Orthorhombic YSc2AlN4 from first principles

YSc2AlN4 was modelled from YSc2AlN4 (I4/mmm; itself made from YSc3N4 by substitution) by rearranging the Sc and Y atoms into a pattern of space group Cmme.

PBE: plane-wave DFT (VASP), gave the structure
PET-OMAD-S+D3(BJ): machine-learned potential, relaxed for itself

Computing times, on virtual CPUs of a shared server
Method | k-points | One run
PBE (VASP) | 5×5×4 | 6.2 min on 1 CPU
PET-OMAD-S+D3(BJ) | n/a | under 1 s on 1 CPU
One run is the wall time to compute the 16-atom cell from scratch, at fixed geometry with those k-points, plus any analysis of its bands, orbitals and charges, which differs between methods.

A machine-learned potential finds that this structure, once disturbed, distorts and gains at least 21 meV per atom.

Property | PBE | PET-OMAD-S+D3(BJ)
Band gap (eV) | 0.40 | n/a
Formation energy (eV/atom) | −1.493 | −1.787
Volume per atom (Å³) | 11.79 | 11.15
Bulk modulus (GPa) | n/a | 204
Harmonic-mean hole mass (m_e) | 0.36 | n/a

In PBE the gap is direct in this ordered cell; the valence edge is mainly N p; the conduction edge is mainly Sc d and Y d.

At 0 K, PET-OMAD-S+D3(BJ) finds it unstable, with imaginary vibration at the zone centre (down to 233i cm⁻¹). In PBE another ordering, of space group P2, lies 43 meV/atom lower.

The crystal is orthorhombic (Cmme). Its primitive cell in extended XYZ format, in Å:
16
Lattice="4.5213 0 3.2233 4.5213 0 -3.2233 0 6.4736 0" pbc="T T T"
N 4.521 1.618 1.612
N 4.521 4.855 -1.612
N 2.357 0.091 0
N 6.878 3.145 0
N 4.521 1.618 -1.612
N 4.521 4.855 1.612
N 6.686 0.091 0
N 2.164 3.145 0
Al 4.521 0.09 0
Al 0 3.147 0
Sc 2.261 1.618 -1.612
Sc 2.261 1.618 1.612
Sc 0 0.034 0
Sc 4.521 3.202 0
Y 2.261 4.855 1.612
Y 2.261 4.855 -1.612

Y has 6 N at 2.26 to 2.35 Å; Sc has 6 N at 2.22 to 2.36 Å; Al has 6 N at 2.16 to 2.35 Å.